Crystal record: MnNi6Hg (P4/mmm)

This crystal was modelled from MnNi6Zn (P4/mmm) by replacing Zn by Hg.

How was it computed?
VASP relaxed the cell in PBEsol, with PBE PAW potentials (Mn_pv, Ni, Hg), a 500 eV cutoff, Gaussian smearing of 0.1 eV. A copy was also relaxed with the machine-learned potential SevenNet-l3i5.

Computing times, on virtual CPUs of a shared Intel Xeon server
Method | k-points | One run
PBEsol (VASP) | 8×8×11 | not given
r2SCAN (VASP) | 8×8×11 | not given
SevenNet-l3i5 | n/a | under 1 s on 1 CPU
PBEsol+DMFT (w2dynamics) | 12×8×8 | 19 min on 8 CPUs
One run is the wall time to compute the 8-atom cell from scratch, at fixed geometry with those k-points, plus any analysis of its bands, orbitals and charges, which differs between methods. DMFT's k-points and times are for primitive cells, which can have fewer atoms, and one run covers its bands and all the iterations of its loop.

The formation energy's elemental references include antiferromagnetic fcc Mn. The anisotropy is the energy with the spins across an axis, as a mean over such directions, less that with them along it. Here that axis is the crystal's main axis of symmetry. It is the spin-orbit part alone, with no dipolar or shape energy, for a perfectly ordered crystal at 0 K, from the magnetic force theorem on a finer k-mesh than the one listed (in the first method, 13×13×18). In tests on 17 metals, PBEsol gave the measured sign for 16, but came within a factor of two for only 10. Bulk MnNi6Hg was computed with parallel spins. At its relaxed geometry under PBEsol, one antiparallel start ends within 15 meV per magnetic atom, so the true order is left open.

Where are the atoms?
The crystal is tetragonal, P4/mmm (No. 123), with a = 5.158 Å, c = 3.526 Å. Its sites are Mn 1a (0, 0, 0); Ni 2f (0, 1/2, 0), 4k (0.236, 0.236, 1/2); Hg 1c (1/2, 1/2, 0).

What does the calculation predict?
Property | Method and value
Formation energy (eV/atom) | PBEsol gives 0.053, SevenNet-l3i5 gives 0.065
Spin moment per atom (μB) | PBEsol gives 0.70
Volume per atom (Å³) | PBEsol gives 11.73, SevenNet-l3i5 gives 12.04
Magnetocrystalline anisotropy (positive for an easy axis), in meV/atom | PBEsol gives 0.002

It has no band gap in PBEsol, and the states at the Fermi level are mainly Ni d. Dynamical mean-field theory (PBEsol+DMFT in w2dynamics; U = 6 eV and J = 0.76 eV on Mn d; U = 8.5 eV and J = 0.93 eV on Ni d) describes the paramagnet at 600 K. Such results depend on U and J. The paramagnet is a metal whose carriers scatter off the localised d electrons of Mn, so no mass enhancement is given. It has unscreened d moments of up to 3.4 μB.

What is known of its stability?
At 0 K, SevenNet-l3i5 finds no imaginary vibration in a supercell of 64 atoms. In PBEsol it is unstable against its elements.